ZrTiPt (I4mm)

ZrTiPt was built from ZrTiPd (I4mm) by replacing Pd by Pt.

r2SCAN: meta-GGA DFT (our DFT code), gave the structure
PBEsol: plane-wave DFT (our DFT code), relaxed for itself

Computing times, on virtual CPUs of a shared AMD EPYC server
Method | k-points | One run
r2SCAN (our DFT code) | 12×12×12 | 54 s on 1 CPU
PBEsol (our DFT code) | 12×12×12 | 34 s on 1 CPU
TASK (VASP) | 12×12×12 | not given
MS2 (GPAW) | 12×12×12 | not given
HSE06 (our DFT code) | 10×10×10 | 50 s on 4 CPUs
HISS+SOC (our DFT code) | 10×10×10 | 97 s on 16 CPUs
One run is the wall time to compute the 3-atom cell from scratch, at fixed geometry with those k-points, plus any analysis of its bands, orbitals and charges, which differs between methods.

The plasma energy is the unscreened one, from the bands' slopes on the Fermi surface, which was sampled on a fine grid of its own, and not on the k-mesh. It is not the plasmon's energy, which is shifted by transitions between bands. Among metals that have been measured, Drude fits to optical data mostly come within 10% of such values for simple and noble metals. They are up to about 40% lower for transition metals and their compounds, and lower still for strongly correlated ones. The mean over directions is a root mean square. Spin-orbit coupling can matter with Pt: in tests on metals with 5d elements, it lowered the plasma energy by 5% typically and 17% at most. The resistivity is only the part that phonons cause in a perfect, ordered crystal, by the Boltzmann equation with harmonic phonons and no thermal expansion. In tests, half of 74 compounds measured 1.1 to 2 times r2SCAN's value, or 1.2 to 2.1 times PBEsol's, in part from their defects. A quarter measured more, carbides often several times as much, and a few about a third less than was computed. Spin-orbit coupling is left out, and can matter with Pt: in tests with Ta, W, Re, Ir and Pt, leaving it out put the resistivity 4 to 36% low. The mean over directions is the inverse of the mean conductivity, and is near a polycrystal's value.

Method | Formation energy (eV/atom) | Volume per atom (Å³) | Resistivity from phonons at 300 K (mean over directions), in μΩ cm | Drude plasma energy (mean over directions), in eV
r2SCAN | −0.745 | 17.94 | 26.5 | 4.70
PBEsol | −0.695 | 17.47 | 25.8 | 4.58

It has no band gap in r2SCAN. It has none in HSE06 or HISS+SOC either.

At 0 K, r2SCAN finds no imaginary vibration in a supercell of 192 atoms.

data_ZrTiPt
_symmetry_space_group_name_H-M 'I4mm'
_symmetry_Int_Tables_number 107
_cell_length_a 3.251
_cell_length_b 3.251
_cell_length_c 10.182
_cell_angle_alpha 90
_cell_angle_beta 90
_cell_angle_gamma 90
loop_
_atom_site_label
_atom_site_fract_x
_atom_site_fract_y
_atom_site_fract_z
Ti1 0 0 0.6796
Zr1 0 0 0.9972
Pt1 0 0 0.3238